Relaxed structures: LaSi2NbO8

In LaSi2NbO8, one Si atom in 8 (site 2 of 2) was replaced by Al, Ga or In. All runs used one cell of 48 atoms, in which the atoms and the lattice relaxed.

Al substituting for Si (site 2 of 2) in LaSi2NbO8 (I-4m2), 1 in 8, relaxed in r2SCAN (VASP):
{"group": "I-42m", "cell": {"a": 9.699, "c": 12.152}, "sites": [["Al", "2b", 0, 0, 0.5], ["La", "4c", 0, 0.5, 0], ["La", "4e", 0, 0, 0.2483], ["Nb", "8i", 0.2464, 0.2464, 0.374], ["O", "8i", 0.098, 0.098, 0.9206], ["O", "8i", 0.1071, 0.1071, 0.4154], ["O", "8i", 0.1665, 0.1665, 0.7175], ["O", "8i", 0.1666, 0.1666, 0.2168], ["O", "16j", 0.0984, 0.4014, 0.3286], ["O", "16j", 0.1664, 0.3333, 0.0282], ["Si", "2a", 0, 0, 0], ["Si", "4d", 0, 0.5, 0.25], ["Si", "8i", 0.2498, 0.2498, 0.6227]]}

Al substituting for Si (site 2 of 2) in LaSi2NbO8 (I-4m2), 1 in 8, relaxed in PBEsol (VASP):
{"group": "I-42m", "cell": {"a": 9.677, "c": 12.128}, "sites": [["Al", "2b", 0, 0, 0.5], ["La", "4c", 0, 0.5, 0], ["La", "4e", 0, 0, 0.2485], ["Nb", "8i", 0.2468, 0.2468, 0.3736], ["O", "8i", 0.0986, 0.0986, 0.9198], ["O", "8i", 0.1073, 0.1073, 0.4146], ["O", "8i", 0.1662, 0.1662, 0.2177], ["O", "8i", 0.1662, 0.1662, 0.7188], ["O", "16j", 0.0989, 0.401, 0.8293], ["O", "16j", 0.166, 0.3336, 0.0272], ["Si", "2a", 0, 0, 0], ["Si", "4d", 0, 0.5, 0.25], ["Si", "8i", 0.2498, 0.2498, 0.6227]]}

Ga substituting for Si (site 2 of 2) in LaSi2NbO8 (I-4m2), 1 in 8, spin-polarized, relaxed in r2SCAN (VASP):
{"group": "I-42m", "cell": {"a": 9.71, "c": 12.19}, "sites": [["Ga", "2b", 0, 0, 0.5], ["La", "4c", 0, 0.5, 0], ["La", "4e", 0, 0, 0.2479], ["Nb", "8i", 0.2481, 0.2481, 0.3724], ["O", "8i", 0.0976, 0.0976, 0.9202], ["O", "8i", 0.1105, 0.1105, 0.4114], ["O", "8i", 0.1658, 0.1658, 0.7159], ["O", "8i", 0.1671, 0.1671, 0.2159], ["O", "16j", 0.0971, 0.4004, 0.8284], ["O", "16j", 0.1661, 0.333, 0.0276], ["Si", "2a", 0, 0, 0], ["Si", "4d", 0, 0.5, 0.25], ["Si", "8i", 0.2498, 0.2498, 0.6218]]}

Ga substituting for Si (site 2 of 2) in LaSi2NbO8 (I-4m2), 1 in 8, spin-polarized, relaxed in PBEsol (VASP):
{"group": "I-42m", "cell": {"a": 9.69, "c": 12.157}, "sites": [["Ga", "2b", 0, 0, 0.5], ["La", "4c", 0, 0.5, 0], ["La", "4e", 0, 0, 0.2482], ["Nb", "8i", 0.2483, 0.2483, 0.3723], ["O", "8i", 0.0982, 0.0982, 0.9195], ["O", "8i", 0.1102, 0.1102, 0.4109], ["O", "8i", 0.1656, 0.1656, 0.7171], ["O", "8i", 0.1667, 0.1667, 0.2166], ["O", "16j", 0.0975, 0.3999, 0.8291], ["O", "16j", 0.1659, 0.3334, 0.0264], ["Si", "2a", 0, 0, 0], ["Si", "4d", 0, 0.5, 0.25], ["Si", "8i", 0.2498, 0.2498, 0.6217]]}

In substituting for Si (site 2 of 2) in LaSi2NbO8 (I-4m2), 1 in 8, spin-polarized, relaxed in r2SCAN (VASP):
{"group": "I-42m", "cell": {"a": 9.732, "c": 12.331}, "sites": [["In", "2b", 0, 0, 0.5], ["La", "4c", 0, 0.5, 0], ["La", "4e", 0, 0, 0.244], ["Nb", "8i", 0.2489, 0.2489, 0.8666], ["O", "8i", 0.0971, 0.0971, 0.9205], ["O", "8i", 0.1177, 0.1177, 0.4013], ["O", "8i", 0.1634, 0.1634, 0.7104], ["O", "8i", 0.1685, 0.1685, 0.2112], ["O", "16j", 0.0939, 0.3976, 0.8276], ["O", "16j", 0.1656, 0.3325, 0.5255], ["Si", "2a", 0, 0, 0], ["Si", "4d", 0, 0.5, 0.25], ["Si", "8i", 0.2489, 0.2489, 0.6186]]}

In substituting for Si (site 2 of 2) in LaSi2NbO8 (I-4m2), 1 in 8, spin-polarized, relaxed in PBEsol (VASP) (doubtful):
{"group": "I-42m", "cell": {"a": 9.714, "c": 12.291}, "sites": [["In", "2b", 0, 0, 0.5], ["La", "4c", 0, 0.5, 0], ["La", "4e", 0, 0, 0.2444], ["Nb", "8i", 0.2486, 0.2486, 0.8668], ["O", "8i", 0.0977, 0.0977, 0.9198], ["O", "8i", 0.1172, 0.1172, 0.4006], ["O", "8i", 0.1634, 0.1634, 0.7119], ["O", "8i", 0.168, 0.168, 0.212], ["O", "16j", 0.0942, 0.397, 0.8283], ["O", "16j", 0.1652, 0.3328, 0.5243], ["Si", "2a", 0, 0, 0], ["Si", "4d", 0, 0.5, 0.25], ["Si", "8i", 0.2488, 0.2488, 0.6184]]}
